Relaxed structures: CdZn2O3

The amount of Mn in CdZn2O3 was varied, by putting it in place of one Zn atom (site 4 of 4) in cells of 36, 24 and 12 atoms. In each cell the atoms and the lattice relaxed.

CdZn2O3 (Cm), relaxed in r2SCAN (VASP):
{"group": "Cm", "cell": {"a": 12.332, "b": 3.337, "c": 7.954, "beta": 103.81}, "sites": [["Cd", "2a", 0.063, 0, 0.5971], ["Cd", "2a", 0.4404, 0, 0.8982], ["O", "2a", 0.1032, 0.5, 0.0867], ["O", "2a", 0.1729, 0.5, 0.6998], ["O", "2a", 0.2588, 0, 0.4051], ["O", "2a", 0.304, 0, 0.0313], ["O", "2a", 0.4229, 0.5, 0.7177], ["O", "2a", 0.4759, 0.5, 0.3203], ["Zn", "2a", 0.1143, 0, 0.2234], ["Zn", "2a", 0.2207, 0.5, 0.9537], ["Zn", "2a", 0.2804, 0.5, 0.5496], ["Zn", "2a", 0.383, 0, 0.2777]]}

CdZn2O3 (Cm), relaxed in PBEsol (Quantum ESPRESSO):
{"group": "Cm", "cell": {"a": 12.296, "b": 3.323, "c": 7.931, "beta": 103.9}, "sites": [["Cd", "2a", 0.0626, 0, 0.5979], ["Cd", "2a", 0.4407, 0, 0.898], ["O", "2a", 0.1032, 0.5, 0.0862], ["O", "2a", 0.1726, 0.5, 0.6996], ["O", "2a", 0.2589, 0, 0.4044], ["O", "2a", 0.3048, 0, 0.031], ["O", "2a", 0.4227, 0.5, 0.7179], ["O", "2a", 0.4761, 0.5, 0.3213], ["Zn", "2a", 0.1136, 0, 0.2235], ["Zn", "2a", 0.2211, 0.5, 0.9539], ["Zn", "2a", 0.2799, 0.5, 0.549], ["Zn", "2a", 0.3831, 0, 0.278]]}

Mn substituting for Zn (site 4 of 4) in CdZn2O3 (Cm), 8.33% Mn, spin-polarized, relaxed in r2SCAN (VASP):
36
Lattice="-6.1674 5.021 -0.0429 6.1674 5.021 0.0429 1.9741 0 -7.7317" pbc="T T T"
Zn -0.836 5.01 -7.392
Mn 5.317 3.347 -7.345
Zn 5.332 6.706 -7.349
Cd 2.518 8.368 -6.954
Cd 2.491 1.671 -6.925
Cd 2.491 5.024 -6.925
O -3.801 5.008 -5.592
O 2.369 3.347 -5.535
O 2.366 6.708 -5.549
O -0.747 5.02 -5.426
O 5.42 6.695 -5.383
O 5.396 3.347 -5.335
Cd 0.4 3.347 -4.612
Cd 6.572 5.023 -4.579
Cd 0.405 6.693 -4.622
Zn -2.373 5.019 -4.279
Zn 3.778 3.347 -4.192
Zn 3.795 6.697 -4.236
O -2.38 3.347 -3.16
O 3.767 5.033 -3.106
O -2.401 6.682 -3.149
O 0.943 3.347 -2.468
O -5.23 5.013 -2.525
O 0.937 6.703 -2.482
Zn 1.988 1.656 -2.139
Zn 1.988 5.039 -2.139
Zn 2.011 8.368 -2.14
Zn -0.953 6.686 -1.754
Zn -0.958 3.347 -1.736
Zn 5.215 5.03 -1.711
O -1.101 1.672 -0.685
O -1.101 5.023 -0.685
O -1.088 8.368 -0.715
O -3.681 3.347 -0.274
O -3.71 6.657 -0.269
O 2.457 5.059 -0.226

Mn substituting for Zn (site 4 of 4) in CdZn2O3 (Cm), 8.33% Mn, spin-polarized, relaxed in PBEsol (Quantum ESPRESSO):
36
Lattice="-6.1326 5.0101 -0.007 6.1326 5.0101 0.007 2.0078 0 -7.6962" pbc="T T T"
Mn 5.338 3.34 -7.355
Zn -0.76 4.975 -7.327
Zn 5.373 6.715 -7.32
Cd 2.554 1.664 -6.892
Cd 2.554 5.016 -6.892
Cd 2.524 8.35 -6.946
O -3.77 4.988 -5.553
O 2.371 3.34 -5.533
O 2.363 6.702 -5.546
O 5.349 3.34 -5.412
O -0.717 5.01 -5.37
O 5.416 6.68 -5.363
Cd 0.432 3.34 -4.577
Cd 6.552 4.996 -4.599
Cd 0.42 6.695 -4.606
Zn 3.769 3.34 -4.19
Zn -2.343 4.998 -4.237
Zn 3.79 6.693 -4.23
O -2.364 3.34 -3.118
O 3.75 5.023 -3.118
O -2.383 6.667 -3.125
O -5.193 5.009 -2.471
O 0.94 6.681 -2.464
O 0.963 3.34 -2.436
Zn 1.996 1.657 -2.131
Zn 1.996 5.023 -2.131
Zn 2.003 8.35 -2.147
Zn -0.929 3.34 -1.719
Zn 5.196 5.038 -1.737
Zn -0.936 6.653 -1.744
O -1.078 1.673 -0.666
O -1.078 5.007 -0.666
O -1.158 8.35 -0.721
O -3.675 3.34 -0.241
O 2.51 5.022 -0.206
O -3.623 6.668 -0.213

Mn substituting for Zn (site 4 of 4) in CdZn2O3 (Cm), 12.5% Mn, spin-polarized, relaxed in r2SCAN (VASP):
24
Lattice="-6.1665 1.6773 -0.0328 -0.0009 6.7061 -0.0014 1.9874 -3.3517 -7.7466" pbc="T T T"
Mn -0.814 -1.673 -7.389
Zn -0.818 1.68 -7.411
Cd -3.644 0.01 -6.978
Cd -3.655 3.346 -6.98
O -3.802 1.677 -5.586
O -3.782 5.033 -5.599
O -0.753 -1.674 -5.377
O -0.753 1.676 -5.44
Cd 0.406 0.014 -4.616
Cd 0.417 3.343 -4.644
Zn -2.37 1.676 -4.272
Zn -2.38 5.029 -4.245
O -2.4 3.347 -3.152
O -2.392 0.007 -3.149
O -5.221 1.675 -2.507
O -5.228 5.032 -2.533
Zn -4.18 3.358 -2.177
Zn -4.175 6.702 -2.18
Zn -0.948 3.361 -1.762
Zn -0.946 -0.006 -1.749
O -1.073 1.68 -0.715
O -1.1 5.028 -0.693
O -3.699 3.38 -0.269
O -3.704 6.68 -0.268

Mn substituting for Zn (site 4 of 4) in CdZn2O3 (Cm), 12.5% Mn, spin-polarized, relaxed in PBEsol (Quantum ESPRESSO):
24
Lattice="-6.1392 1.6696 -0.0073 -0.0015 6.6728 0.002 2.0097 -3.3392 -7.7204" pbc="T T T"
Mn -0.764 -1.67 -7.36
Zn -0.768 1.664 -7.355
Cd -3.595 0.006 -6.948
Cd -3.592 3.331 -6.926
O -3.767 1.658 -5.558
O -3.771 5.014 -5.566
O -0.759 -1.664 -5.392
O -0.726 1.664 -5.394
Cd 0.43 -0.002 -4.606
Cd 0.423 3.339 -4.616
Zn -2.342 1.665 -4.239
Zn -2.367 5.007 -4.223
O -2.379 0.001 -3.124
O -2.384 3.334 -3.129
O -5.191 1.666 -2.473
O -5.196 5.007 -2.484
Zn -4.146 3.34 -2.152
Zn -4.142 6.67 -2.145
Zn -0.93 -0.016 -1.743
Zn -0.933 3.351 -1.748
O -1.103 1.669 -0.705
O -1.09 5.002 -0.672
O -3.661 3.34 -0.233
O -3.66 6.666 -0.227

Mn substituting for Zn (site 4 of 4) in CdZn2O3 (Cm), 25% Mn, spin-polarized, relaxed in r2SCAN (VASP):
12
Lattice="0 -3.3582 0 -6.1769 1.6791 -0.0325 1.9907 0 -7.7974" pbc="T T T"
Mn -0.817 -1.679 -7.439
Cd -3.669 0 -7.017
O -3.789 -1.679 -5.625
O -0.754 -1.679 -5.417
Cd 0.422 0 -4.655
Zn -2.381 -1.679 -4.271
O -2.401 0 -3.163
O -5.229 -1.679 -2.55
Zn -4.19 0 -2.202
Zn -0.934 0 -1.778
O -1.07 -1.679 -0.725
O -3.739 0 -0.288

Mn substituting for Zn (site 4 of 4) in CdZn2O3 (Cm), 25% Mn, spin-polarized, relaxed in PBEsol (Quantum ESPRESSO):
12
Lattice="0 -3.3282 0 -6.1693 1.6641 -0.0538 1.9611 0 -7.7408" pbc="T T T"
Mn -0.892 -1.664 -7.391
Cd -3.722 0 -7
O -3.779 -1.664 -5.607
O -0.736 -1.664 -5.42
Cd 0.435 0 -4.615
Zn -2.364 -1.664 -4.27
O -2.4 0 -3.154
O -5.237 -1.664 -2.527
Zn -4.183 0 -2.217
Zn -0.952 0 -1.765
O -1.124 -1.664 -0.691
O -3.718 0 -0.284
